Relaxed structures: Pb2SSe

The amount of As in Pb2SSe was varied, by putting it in place of one S atom in cells of 32 and 16 atoms. In each cell the atoms and the lattice relaxed.

As substituting for S in Pb2SSe (P4/nmm), 12.5% As, relaxed in PBEsol (VASP):
{"group": "I4mm", "cell": {"a": 8.48, "c": 24.028}, "sites": [["As", "2a", 0, 0, 0.3131], ["Pb", "2a", 0, 0, 0.1915], ["Pb", "2a", 0, 0, 0.4348], ["Pb", "2a", 0, 0, 0.6919], ["Pb", "2a", 0, 0, 0.9342], ["Pb", "4b", 0, 0.5, 0.1911], ["Pb", "4b", 0, 0.5, 0.4349], ["Pb", "8c", 0.2485, 0.2485, 0.3152], ["Pb", "8c", 0.25, 0.25, 0.0593], ["S", "2a", 0, 0, 0.8132], ["S", "4b", 0, 0.5, 0.3131], ["S", "8c", 0.2498, 0.2498, 0.9372], ["Se", "2a", 0, 0, 0.0606], ["Se", "2a", 0, 0, 0.5638], ["Se", "4b", 0, 0.5, 0.062], ["Se", "8c", 0.25, 0.25, 0.6871]]}

As substituting for S in Pb2SSe (P4/nmm), 25% As, relaxed in PBEsol (VASP):
16
Lattice="-4.2335 0 -4.2335 4.2335 0 -4.2335 0 -12.0811 0" pbc="T T T"
Pb 0 -10.501 -7.409
S 0 -7.537 -7.409
Pb 0 -4.596 -7.409
Se 0 -1.51 -7.409
Se -2.117 -10.556 -5.292
Se 2.117 -10.566 -5.292
Pb -2.117 -7.499 -5.292
Pb 2.117 -7.536 -5.292
S -2.117 -4.544 -5.292
As 2.117 -4.537 -5.292
Pb -2.117 -1.586 -5.292
Pb 2.117 -1.534 -5.292
Pb 0 -10.501 -3.175
S 0 -7.537 -3.175
Pb 0 -4.596 -3.175
Se 0 -1.51 -3.175
